Relaxed structures: Mg3BN3

In Mg3BN3, one B atom in 8 was replaced by Cr or Pd. All runs used one cell of 56 atoms, in which the atoms and the lattice relaxed.

Mg3BN3 (P63/mmc), relaxed in mBEEF (VASP):
{"group": "P6_3/mmc", "cell": {"a": 3.523, "c": 15.993}, "sites": [["B", "2a", 0, 0, 0], ["Mg", "2b", 0, 0, 0.25], ["Mg", "4f", "1/3", "2/3", 0.123], ["N", "2c", "1/3", "2/3", 0.25], ["N", "4e", 0, 0, 0.0835]]}

Cr substituting for B in Mg3BN3 (P63/mmc), 1 in 8, spin-polarized, relaxed in r2SCAN (our DFT code):
{"group": "P-3m1", "cell": {"a": 7.075, "c": 16.248}, "sites": [["B", "1b", 0, 0, 0.5], ["B", "3e", 0, 0.5, 0], ["B", "3f", 0, 0.5, 0.5], ["Cr", "1a", 0, 0, 0], ["Mg", "2c", 0, 0, 0.2446], ["Mg", "2d", "1/3", "2/3", 0.6202], ["Mg", "2d", "1/3", "2/3", 0.8747], ["Mg", "6i", 0.0008, 0.5004, 0.7429], ["Mg", "6i", 0.1648, 0.3296, 0.379], ["Mg", "6i", 0.1728, 0.3456, 0.1286], ["N", "2c", 0, 0, 0.108], ["N", "2c", 0, 0, 0.4178], ["N", "2d", "1/3", "2/3", 0.7472], ["N", "6i", 0.0005, 0.5003, 0.0827], ["N", "6i", 0.0008, 0.5004, 0.5825], ["N", "6i", 0.1687, 0.3374, 0.2541]]}

Cr substituting for B in Mg3BN3 (P63/mmc), 1 in 8, spin-polarized, relaxed in PBEsol (our DFT code):
{"group": "P-3m1", "cell": {"a": 7.081, "c": 16.241}, "sites": [["B", "1b", 0, 0, 0.5], ["B", "3e", 0, 0.5, 0], ["B", "3f", 0, 0.5, 0.5], ["Cr", "1a", 0, 0, 0], ["Mg", "2c", 0, 0, 0.2443], ["Mg", "2d", "1/3", "2/3", 0.6205], ["Mg", "2d", "1/3", "2/3", 0.8754], ["Mg", "6i", 0.0008, 0.5004, 0.7441], ["Mg", "6i", 0.165, 0.3299, 0.3788], ["Mg", "6i", 0.1725, 0.345, 0.1274], ["N", "2c", 0, 0, 0.1075], ["N", "2c", 0, 0, 0.4173], ["N", "2d", "1/3", "2/3", 0.7476], ["N", "6i", 0.0001, 0.5, 0.0832], ["N", "6i", 0.0007, 0.5003, 0.583], ["N", "6i", 0.1686, 0.3372, 0.2535]]}

Cr substituting for B in Mg3BN3 (P63/mmc), 1 in 8, spin-polarized, relaxed in r2SCAN+rVV10 (our DFT code):
{"group": "P-3m1", "cell": {"a": 7.058, "c": 16.229}, "sites": [["B", "1b", 0, 0, 0.5], ["B", "3e", 0, 0.5, 0], ["B", "3f", 0, 0.5, 0.5], ["Cr", "1a", 0, 0, 0], ["Mg", "2c", 0, 0, 0.2447], ["Mg", "2d", "1/3", "2/3", 0.6202], ["Mg", "2d", "1/3", "2/3", 0.8747], ["Mg", "6i", 0.0008, 0.5004, 0.7429], ["Mg", "6i", 0.1648, 0.3297, 0.379], ["Mg", "6i", 0.1728, 0.3455, 0.1286], ["N", "2c", 0, 0, 0.108], ["N", "2c", 0, 0, 0.4177], ["N", "2d", "1/3", "2/3", 0.7472], ["N", "6i", 0.0004, 0.5002, 0.0829], ["N", "6i", 0.0008, 0.5004, 0.5826], ["N", "6i", 0.1687, 0.3374, 0.2541]]}

Cr substituting for B in Mg3BN3 (P63/mmc), 1 in 8, spin-polarized, relaxed in mBEEF (VASP):
{"group": "P-3m1", "cell": {"a": 7.053, "c": 16.227}, "sites": [["B", "1b", 0, 0, 0.5], ["B", "3e", 0, 0.5, 0], ["B", "3f", 0, 0.5, 0.5], ["Cr", "1a", 0, 0, 0], ["Mg", "2c", 0, 0, 0.2443], ["Mg", "2d", "1/3", "2/3", 0.6207], ["Mg", "2d", "1/3", "2/3", 0.8744], ["Mg", "6i", 0.0007, 0.5004, 0.7431], ["Mg", "6i", 0.1648, 0.3296, 0.3785], ["Mg", "6i", 0.1728, 0.3456, 0.1286], ["N", "2c", 0, 0, 0.108], ["N", "2c", 0, 0, 0.4179], ["N", "2d", "1/3", "2/3", 0.7473], ["N", "6i", 0.0005, 0.5002, 0.0827], ["N", "6i", 0.0008, 0.5004, 0.5824], ["N", "6i", 0.1687, 0.3374, 0.2539]]}

Cr substituting for B in Mg3BN3 (P63/mmc), 1 in 8, spin-polarized, relaxed in HSE06 (VASP):
{"group": "P-3m1", "cell": {"a": 7.065, "c": 16.272}, "sites": [["B", "1b", 0, 0, 0.5], ["B", "3e", 0, 0.5, 0], ["B", "3f", 0, 0.5, 0.5], ["Cr", "1a", 0, 0, 0], ["Mg", "2c", 0, 0, 0.2444], ["Mg", "2d", "1/3", "2/3", 0.6205], ["Mg", "2d", "1/3", "2/3", 0.8743], ["Mg", "6i", 0.0007, 0.5003, 0.7428], ["Mg", "6i", 0.1647, 0.3294, 0.3786], ["Mg", "6i", 0.1731, 0.3462, 0.129], ["N", "2c", 0, 0, 0.1072], ["N", "2c", 0, 0, 0.4181], ["N", "2d", "1/3", "2/3", 0.7472], ["N", "6i", 0.0006, 0.5003, 0.0824], ["N", "6i", 0.0008, 0.5004, 0.5822], ["N", "6i", 0.1686, 0.3372, 0.254]]}

Pd substituting for B in Mg3BN3 (P63/mmc), 1 in 8, spin-polarized, relaxed in r2SCAN (our DFT code):
{"group": "P-3m1", "cell": {"a": 7.096, "c": 16.139}, "sites": [["B", "1b", 0, 0, 0.5], ["B", "3e", 0, 0.5, 0], ["B", "3f", 0, 0.5, 0.5], ["Mg", "2c", 0, 0, 0.2449], ["Mg", "2d", "1/3", "2/3", 0.6217], ["Mg", "2d", "1/3", "2/3", 0.8778], ["Mg", "6i", 0.0024, 0.5012, 0.748], ["Mg", "6i", 0.1661, 0.3322, 0.3786], ["Mg", "6i", 0.1705, 0.341, 0.1239], ["N", "2c", 0, 0, 0.1155], ["N", "2c", 0, 0, 0.4171], ["N", "2d", "1/3", "2/3", 0.7492], ["N", "6i", 0.0002, 0.5001, 0.0833], ["N", "6i", 0.001, 0.5005, 0.583], ["N", "6i", 0.17, 0.3401, 0.2526], ["Pd", "1a", 0, 0, 0]]}

Pd substituting for B in Mg3BN3 (P63/mmc), 1 in 8, spin-polarized, relaxed in PBEsol (our DFT code):
{"group": "P-3m1", "cell": {"a": 7.103, "c": 16.13}, "sites": [["B", "1b", 0, 0, 0.5], ["B", "3e", 0, 0.5, 0], ["B", "3f", 0, 0.5, 0.5], ["Mg", "2c", 0, 0, 0.2452], ["Mg", "2d", "1/3", "2/3", 0.6218], ["Mg", "2d", "1/3", "2/3", 0.8778], ["Mg", "6i", 0.0024, 0.5012, 0.7484], ["Mg", "6i", 0.1661, 0.3322, 0.3784], ["Mg", "6i", 0.171, 0.3419, 0.1235], ["N", "2c", 0, 0, 0.1152], ["N", "2c", 0, 0, 0.4166], ["N", "2d", "1/3", "2/3", 0.7493], ["N", "6i", 0.0001, 0.5, 0.9163], ["N", "6i", 0.0008, 0.5004, 0.5835], ["N", "6i", 0.1698, 0.3397, 0.2521], ["Pd", "1a", 0, 0, 0]]}

Pd substituting for B in Mg3BN3 (P63/mmc), 1 in 8, spin-polarized, relaxed in r2SCAN+rVV10 (our DFT code):
{"group": "P-3m1", "cell": {"a": 7.08, "c": 16.118}, "sites": [["B", "1b", 0, 0, 0.5], ["B", "3e", 0, 0.5, 0], ["B", "3f", 0, 0.5, 0.5], ["Mg", "2c", 0, 0, 0.245], ["Mg", "2d", "1/3", "2/3", 0.6217], ["Mg", "2d", "1/3", "2/3", 0.8779], ["Mg", "6i", 0.0024, 0.5012, 0.7481], ["Mg", "6i", 0.1662, 0.3323, 0.3786], ["Mg", "6i", 0.1704, 0.3409, 0.1238], ["N", "2c", 0, 0, 0.1157], ["N", "2c", 0, 0, 0.4169], ["N", "2d", "1/3", "2/3", 0.7493], ["N", "6i", 0.0002, 0.5001, 0.0834], ["N", "6i", 0.001, 0.5005, 0.5832], ["N", "6i", 0.17, 0.34, 0.2526], ["Pd", "1a", 0, 0, 0]]}

Pd substituting for B in Mg3BN3 (P63/mmc), 1 in 8, spin-polarized, relaxed in mBEEF (VASP):
{"group": "P-3m1", "cell": {"a": 7.075, "c": 16.113}, "sites": [["B", "1b", 0, 0, 0.5], ["B", "3e", 0, 0.5, 0], ["B", "3f", 0, 0.5, 0.5], ["Mg", "2c", 0, 0, 0.2442], ["Mg", "2d", "1/3", "2/3", 0.6221], ["Mg", "2d", "1/3", "2/3", 0.8775], ["Mg", "6i", 0.0024, 0.5012, 0.7482], ["Mg", "6i", 0.166, 0.332, 0.3781], ["Mg", "6i", 0.1706, 0.3413, 0.1239], ["N", "2c", 0, 0, 0.1148], ["N", "2c", 0, 0, 0.4171], ["N", "2d", "1/3", "2/3", 0.7493], ["N", "6i", 0.0002, 0.5001, 0.0832], ["N", "6i", 0.0009, 0.5005, 0.583], ["N", "6i", 0.1699, 0.3398, 0.2523], ["Pd", "1a", 0, 0, 0]]}
